Relaxed structures: PdNi

One point defect at a time was put into PdNi: Pd vacancy; Ni-on-Pd antisite. The perfect cell has 32 atoms. Its lattice was held, and the atoms relaxed.

A neutral Pd vacancy in PdNi (R-3m), 32-atom cell, spin-polarized, relaxed in PBE (VASP):
{"group": "R-3m", "cell": {"a": 10.792, "c": 12.703}, "sites": [["Ni", "3a", 0, 0, 0], ["Ni", "9e", 0, 0.5, 0], ["Ni", "18f", 0, 0.2529, 0], ["Ni", "18h", 0.0806, 0.1611, 0.6656], ["Pd", "9d", 0, 0.5, 0.5], ["Pd", "18g", 0, 0.2436, 0.5], ["Pd", "18h", 0.0841, 0.1682, 0.1662]]}

A neutral Ni-on-Pd antisite in PdNi (R-3m), 32-atom cell, spin-polarized, relaxed in PBE (VASP):
{"group": "R-3m", "cell": {"a": 10.792, "c": 12.703}, "sites": [["Ni", "3a", 0, 0, 0], ["Ni", "3b", 0, 0, 0.5], ["Ni", "9e", 0, 0.5, 0], ["Ni", "18f", 0, 0.2518, 0], ["Ni", "18h", 0.0806, 0.1612, 0.665], ["Pd", "9d", 0, 0.5, 0.5], ["Pd", "18g", 0, 0.2463, 0.5], ["Pd", "18h", 0.0837, 0.1675, 0.1663]]}
